Relaxed structures: ZnTe

In ZnTe, every Te atom was replaced by S or Se. Each began in the structure of ZnTe, and the atoms and the lattice relaxed within its symmetry.

ZnS (P6222), relaxed in PBEsol (VASP):
{"group": "P6_222", "cell": {"a": 3.743, "c": 8.586}, "sites": [["S", "3c", 0, 0.5, "2/3"], ["Zn", "3d", 0, 0.5, "1/6"]]}

ZnSe (P6222), relaxed in PBEsol (VASP):
{"group": "P6_222", "cell": {"a": 3.947, "c": 8.978}, "sites": [["Se", "3c", 0, 0.5, "2/3"], ["Zn", "3d", 0, 0.5, "1/6"]]}
